Relaxed structures: Al7P2As3Sb2

In Al7P2As3Sb2, every As atom was replaced by N or Bi. Each began in the structure of Al7P2As3Sb2, and the atoms and the lattice relaxed within its symmetry.

Al7P2N3Sb2 (Cm), relaxed in PBEsol (VASP):
{"group": "Cm", "cell": {"a": 26.352, "b": 3.525, "c": 5.198, "beta": 101.24}, "sites": [["Al", "2a", 0.0582, 0.5, 0.4675], ["Al", "2a", 0.1696, 0, 0.1708], ["Al", "2a", 0.2175, 0.5, 0.7906], ["Al", "2a", 0.2889, 0, 0.2476], ["Al", "2a", 0.3475, 0.5, 0.9119], ["Al", "2a", 0.4209, 0, 0.2926], ["Al", "2a", 0.4976, 0.5, 0.0794], ["N", "2a", 0.2251, 0, 0.9851], ["N", "2a", 0.35, 0, 0.0929], ["N", "2a", 0.492, 0, 0.2355], ["P", "2a", 0.1481, 0.5, 0.4231], ["P", "2a", 0.2822, 0.5, 0.5337], ["Sb", "2a", 0.0777, 0, 0.8504], ["Sb", "2a", 0.4248, 0.5, 0.6692]]}

Al7P2Bi3Sb2 (Cm), relaxed in PBEsol (VASP):
{"group": "Cm", "cell": {"a": 30.459, "b": 4.264, "c": 6.018, "beta": 101.36}, "sites": [["Al", "2a", 0.0849, 0.5, 0.5786], ["Al", "2a", 0.1429, 0, 0.1838], ["Al", "2a", 0.2143, 0.5, 0.6867], ["Al", "2a", 0.2834, 0, 0.323], ["Al", "2a", 0.3455, 0.5, 0.8244], ["Al", "2a", 0.4302, 0, 0.4227], ["Al", "2a", 0.4987, 0.5, 0.9797], ["Bi", "2a", 0.007, 0.5, 0.2586], ["Bi", "2a", 0.2132, 0, 0.9646], ["Bi", "2a", 0.3533, 0, 0.1043], ["P", "2a", 0.1476, 0.5, 0.396], ["P", "2a", 0.2807, 0.5, 0.5272], ["Sb", "2a", 0.0754, 0, 0.828], ["Sb", "2a", 0.4228, 0.5, 0.6724]]}
